Relaxed structures: Sr2Zr2OSe5

Hydrostatic pressure was applied to Sr2Zr2OSe5. The atoms and the lattice relaxed at each pressure.

Sr2Zr2OSe5 (Amm2), at 1.5 GPa, relaxed in PBE (GPAW):
{"group": "Amm2", "cell": {"a": 6.207, "b": 7.129, "c": 11.739}, "sites": [["O", "2a", 0, 0, 0.8828], ["Se", "2b", 0.5, 0, 0.1748], ["Se", "4d", 0, 0.2326, 0.6036], ["Se", "4e", 0.5, 0.2444, 0.3965], ["Sr", "2a", 0, 0, 0.3201], ["Sr", "2b", 0.5, 0, 0.6383], ["Zr", "4c", 0.2432, 0, 0.9919]]}

Sr2Zr2OSe5 (Amm2), at 3 GPa, relaxed in PBE (GPAW):
{"group": "Amm2", "cell": {"a": 6.148, "b": 7.051, "c": 11.548}, "sites": [["O", "2a", 0, 0, 0.8778], ["Se", "2b", 0.5, 0, 0.1753], ["Se", "4d", 0, 0.2305, 0.6042], ["Se", "4e", 0.5, 0.2417, 0.3947], ["Sr", "2a", 0, 0, 0.3262], ["Sr", "2b", 0.5, 0, 0.6415], ["Zr", "4c", 0.2429, 0, 0.9907]]}

Sr2Zr2OSe5 (Amm2), at 4.5 GPa, relaxed in PBE (GPAW):
{"group": "Amm2", "cell": {"a": 6.092, "b": 6.986, "c": 11.406}, "sites": [["O", "2a", 0, 0, 0.8736], ["Se", "2b", 0.5, 0, 0.176], ["Se", "4d", 0, 0.2288, 0.6049], ["Se", "4e", 0.5, 0.2392, 0.394], ["Sr", "2a", 0, 0, 0.3299], ["Sr", "2b", 0.5, 0, 0.6433], ["Zr", "4c", 0.2426, 0, 0.9898]]}
